Crystal record: Mn3Co3Ge2 (Amm2)

The starting structure is that of Fe3Sn (P6_3/mmc), with Fe replaced by equal parts of Mn and Co and Sn replaced by Ge in one ordered arrangement.

PBE: plane-wave DFT (VASP), gave the structure
PET-OMat-S: machine-learned potential, relaxed for itself

Computing times, on virtual CPUs of a shared server
Method | k-points | One run
PBE (VASP) | 9×8×8 | 2.4 min on 8 CPUs
PET-OMat-S | n/a | under 1 s on 1 CPU
One run is the wall time to compute the 8-atom cell from scratch, at fixed geometry with those k-points, plus any analysis of its bands, orbitals and charges, which differs between methods.

The density of states is a broadened average over interpolated bands, and can be 20% or more from the value at the Fermi level itself. The formation energy's elemental references include antiferromagnetic fcc Mn. The spins were started parallel, and another order may lie lower.

Formation energy (eV/atom): PBE gives −0.072, PET-OMat-S gives −0.080
Bulk modulus (GPa): PET-OMat-S gives 125
Density of states within 0.4 eV of E_F (states/eV per atom): PBE gives 1.13

At 0 K, PET-OMat-S finds no imaginary vibration in a supercell of 64 atoms.

The crystal is orthorhombic, Amm2 (No. 38), with a = 4.150 Å, b = 5.180 Å, c = 8.749 Å. Its sites are Mn 4d (0, 0.262, 0.419), 2b (1/2, 0, 0.839); Co 2a (0, 0, 0.168), 4e (1/2, 0.251, 0.081); Ge 2a (0, 0, 0.664), 2b (1/2, 0, 0.329).